Relaxed structures: PtNiSi2

Films of PtNiSi2 were cut with (010) or (100) faces. Each has the bulk's composition, and bare surfaces. Indices refer to the conventional cell of the ordered crystal (Pmn21). The in-plane lattice was held at the bulk's, and all atoms relaxed.

The (100) surface of PtNiSi2 (Pmn21), 8.8 Å film, relaxed in PBE (VASP):
20
Lattice="5.4098 0 0 0 5.8567 0 0 0 20.0107" pbc="T T F"
Si 4.958 0.306 6.509
Si 2.29 2.517 6.578
Pt 1.434 4.767 6.604
Ni 4.084 4.067 6.768
Pt 4.044 1.799 8.204
Si 0.387 3.395 8.214
Ni 1.348 1.176 8.3
Si 3.077 5.383 8.27
Si 5.018 0.482 10.005
Si 2.333 2.439 10.005
Ni 4.071 4.072 10.005
Pt 1.369 4.755 10.005
Ni 1.348 1.176 11.71
Si 3.077 5.383 11.741
Pt 4.044 1.799 11.807
Si 0.387 3.395 11.796
Ni 4.084 4.067 13.242
Si 2.29 2.517 13.432
Pt 1.434 4.767 13.407
Si 4.958 0.306 13.501
